Cubic Cs3NaTe from first principles

Cs3NaTe was built from Cs3NaSe (Pm-3m) by replacing Se by Te.

How was it computed?
We optimised the atoms and lattice with plane-wave HSE06 in VASP, keeping the symmetry. We then ran mBJ (VASP) on the result. For comparison we relaxed it with r2SCAN (VASP) and the machine-learned potential PET-MAD-S 1.6.

Computing times, on virtual CPUs of a shared Intel Xeon server
Method | k-points | One run
HSE06 (VASP) | 3×3×3 | 5.2 min on 2 CPUs
r2SCAN (VASP) | 4×4×4 | 4.5 min on 1 CPU
mBJ (VASP) | 4×4×4 | 2.4 min on 1 CPU
B3PW91 (VASP) | 2×2×2 | 1.8 min on 1 CPU
PET-MAD-S 1.6 | n/a | under 1 s on 1 CPU
One run is the wall time to compute the 5-atom cell from scratch, at fixed geometry with those k-points, plus any analysis of its bands, orbitals and charges, which differs between methods. Semilocal runs correct the energies, forces and stresses of HSE06 (VASP) for a coarse k-mesh, and a single run's time leaves them out.

A machine-learned potential finds that this structure, once disturbed, distorts and gains at least 10 meV per atom. Spin-orbit coupling is left out of the properties listed below, though the crystal holds Te.

What does the calculation predict?
Band gap (eV): HSE06 gives 0.58, r2SCAN gives 0.52, mBJ gives 0.58
Formation energy (eV/atom): HSE06 gives −0.601, r2SCAN gives −0.647, PET-MAD-S 1.6 gives −0.632
Volume per atom (Å³): HSE06 gives 81.94, r2SCAN gives 82.78, PET-MAD-S 1.6 gives 84.26
Bulk modulus (GPa): PET-MAD-S 1.6 gives 8
Harmonic-mean electron mass (m_e): r2SCAN gives 0.316, mBJ gives 0.347
Shear modulus (GPa): PET-MAD-S 1.6 gives 8
Highest TO phonon at Γ (cm⁻¹): PET-MAD-S 1.6 gives 133

In HSE06 the gap is indirect. The hybrid B3PW91 in the program VASP disagrees on the band gap, giving 1.15 eV. Local-orbital PBEsol in the program SIESTA disagrees on the volume per atom, giving 74.00 Å³.

What is known of its stability?
At 0 K, PBEsol in the program VASP finds a vibration that is very soft or unstable, though PBEsol in the program GPAW finds no imaginary vibration at the zone centre.

Where are the atoms?
The crystal is cubic (Pm-3m). Its primitive cell in POSCAR format:
Cs3NaTe
1.0
7.4272 0 0
0 7.4272 0
0 0 7.4272
Na Te Cs
1 1 3
Direct
0 0 0
0.5 0.5 0.5
0 0.5 0.5
0.5 0 0.5
0.5 0.5 0